Computed properties of Bi2RuAlO6 (R-3)

This crystal was derived from Bi2RuFeO6 (R3; itself made from BiFeO3 by substitution) by replacing Fe by Al.

PBEsol: plane-wave DFT (VASP), gave the structure
PET-OMat-S: machine-learned potential, relaxed for itself

Computing times, on virtual CPUs of a shared server
Method | k-points | One run
PBEsol (VASP) | 7×7×7 | 2.8 min on 4 CPUs
PET-OMat-S | n/a | under 1 s on 1 CPU
One run is the wall time to compute the 10-atom cell from scratch, at fixed geometry with those k-points, plus any analysis of its bands, orbitals and charges, which differs between methods.

The density of states is a broadened average over interpolated bands, and can be 20% or more from the value at the Fermi level itself. PBEsol often misses the gap of magnetic compounds like this one. The spins were started parallel, and another order may lie lower.

The crystal is trigonal (R-3). Its primitive cell in extended XYZ format, in Å:
10
Lattice="2.7951 -1.6138 4.238 0 3.2276 4.238 -2.7951 -1.6138 4.238" pbc="T T T"
O -1.313 1.988 6.006
O 2.378 0.143 6.006
O -1.066 -2.131 6.006
O 0.417 1.471 7.947
O 1.066 -1.097 7.947
O -1.482 -0.375 7.947
Al 0 0 9.095
Ru 0 0 2.738
Bi 0 0 6.067
Bi 0 0 12.124

At 0 K, PET-OMat-S finds no imaginary vibration in a supercell of 80 atoms.

Formation energy (eV/atom): PBEsol gives −1.589
Spin moment per atom (μB): PBEsol gives 0.10
Volume per atom (Å³): PBEsol gives 11.47, PET-OMat-S gives 11.93
Bulk modulus (GPa): PET-OMat-S gives 131
Density of states at E_F (states/eV per atom): PBEsol gives 0.44

It has no band gap in PBEsol, and the states at the Fermi level are mainly Ru d and O p.